Crystal record: CaGaSn4 (Immm)

CaGaSn4 was derived from SrInSn4 (Immm) by replacing Sr by Ca, then replacing In by Ga.

The geometry is from r2SCAN (VASP, 450 eV cutoff) under symmetry constraints. Values from PBEsol (VASP) and the machine-learned potential PET-OMat-S follow a separate relaxation.

Computing times, on virtual CPUs of a shared Intel Xeon server
Method | k-points | One run
r2SCAN (VASP) | 10×10×10 | not given
r2SCAN (GPAW) | 10×10×10 | 12 min on 8 CPUs
PBEsol (VASP) | 10×10×10 | not given
PET-OMat-S | n/a | under 1 s on 1 CPU
One run is the wall time to compute the 6-atom cell from scratch, at fixed geometry with those k-points, plus any analysis of its bands, orbitals and charges, which differs between methods.

The density of states is a broadened average over interpolated bands, and can be 20% or more from the value at the Fermi level itself.

{"space_group": "Immm (No. 71)", "abc_angstrom": [4.426, 6.814, 10.621], "angles": [90, 90, 90], "sites": [["Ca", "2a", 0, 0, 0], ["Ga", "2d", 0, 0.5, 0], ["Sn", "8l", 0, 0.2149, 0.341]]}

At 0 K, PET-OMat-S finds no imaginary vibration in a supercell of 48 atoms.

Property | Method and value
Formation energy (eV/atom) | r2SCAN gives −0.185, PBEsol gives −0.273, PET-OMat-S gives −0.240
Volume per atom (Å³) | r2SCAN gives 26.69, PBEsol gives 25.64, PET-OMat-S gives 27.22
Bulk modulus (GPa) | PET-OMat-S gives 40
Density of states at E_F (states/eV per atom) | r2SCAN gives 0.43, PBEsol gives 0.45

It has no band gap in r2SCAN.